Relaxed structures: Si3C2Ge

In Si3C2Ge, every Si atom was replaced by Sn or Pb. Each began in the structure of Si3C2Ge, and the atoms and the lattice relaxed within its symmetry.

Si3C2Ge (P3m1), unstable to distortion according to a learned potential, relaxed in PBEsol (Quantum ESPRESSO):
{"group": "P3m1", "cell": {"a": 3.209, "c": 8.681}, "sites": [["C", "1b", "1/3", "2/3", 0.9768], ["C", "1c", "2/3", "1/3", 0.6908], ["Ge", "1a", 0, 0, 0.3506], ["Si", "1a", 0, 0, 0.627], ["Si", "1b", "1/3", "2/3", 0.1939], ["Si", "1c", "2/3", "1/3", 0.9109]]}

Sn3C2Ge (P3m1), relaxed in PBEsol (Quantum ESPRESSO):
{"group": "P3m1", "cell": {"a": 3.733, "c": 9.691}, "sites": [["C", "1b", "1/3", "2/3", 0.9811], ["C", "1c", "2/3", "1/3", 0.6858], ["Ge", "1a", 0, 0, 0.3448], ["Sn", "1a", 0, 0, 0.6181], ["Sn", "1b", "1/3", "2/3", 0.207], ["Sn", "1c", "2/3", "1/3", 0.9132]]}

Pb3C2Ge (P3m1), relaxed in PBEsol (Quantum ESPRESSO):
{"group": "P3m1", "cell": {"a": 3.909, "c": 10.157}, "sites": [["C", "1b", "1/3", "2/3", 0.9827], ["C", "1c", "2/3", "1/3", 0.6853], ["Ge", "1a", 0, 0, 0.3443], ["Pb", "1a", 0, 0, 0.6186], ["Pb", "1b", "1/3", "2/3", 0.2059], ["Pb", "1c", "2/3", "1/3", 0.9131]]}
